Relaxed structures: SrAl2HfO6

A uniaxial stress strained SrAl2HfO6 along [100]. Positive strain is tensile. Indices refer to the conventional cell of the ordered crystal (Imm2). The atoms and the rest of the lattice relaxed, so that the only stress is the imposed one.

SrAl2HfO6 (Imm2), -1.5% uniaxial strain along [100], relaxed in PBE (GPAW):
{"group": "Imm2", "cell": {"a": 5.304, "b": 7.562, "c": 5.276}, "sites": [["Al", "4d", 0, 0.2425, 0.4991], ["Hf", "2b", 0, 0.5, 0.0369], ["O", "2a", 0, 0, 0.4339], ["O", "2b", 0, 0.5, 0.6407], ["O", "8e", 0.2268, 0.3064, 0.2239], ["Sr", "2a", 0, 0, 0.9948]]}

SrAl2HfO6 (Imm2), -3% uniaxial strain along [100], relaxed in PBE (GPAW):
{"group": "Imm2", "cell": {"a": 5.223, "b": 7.598, "c": 5.287}, "sites": [["Al", "4d", 0, 0.2427, 0.4986], ["Hf", "2b", 0, 0.5, 0.0358], ["O", "2a", 0, 0, 0.4334], ["O", "2b", 0, 0.5, 0.64], ["O", "8e", 0.2281, 0.3065, 0.2245], ["Sr", "2a", 0, 0, 0.9956]]}

SrAl2HfO6 (Imm2), -4.5% uniaxial strain along [100], relaxed in PBE (GPAW):
{"group": "Imm2", "cell": {"a": 5.142, "b": 7.636, "c": 5.3}, "sites": [["Al", "4d", 0, 0.2429, 0.4979], ["Hf", "2b", 0, 0.5, 0.0348], ["O", "2a", 0, 0, 0.4331], ["O", "2b", 0, 0.5, 0.6395], ["O", "8e", 0.2294, 0.3066, 0.2251], ["Sr", "2a", 0, 0, 0.9965]]}

SrAl2HfO6 (Imm2), -4.5% uniaxial strain along [100], other dimensions held, relaxed in PBE (GPAW):
{"group": "Imm2", "cell": {"a": 5.142, "b": 7.528, "c": 5.265}, "sites": [["Al", "4d", 0, 0.2443, 0.4988], ["Hf", "2b", 0, 0.5, 0.0336], ["O", "2a", 0, 0, 0.434], ["O", "2b", 0, 0.5, 0.636], ["O", "8e", 0.2292, 0.3055, 0.2255], ["Sr", "2a", 0, 0, 0.9968]]}
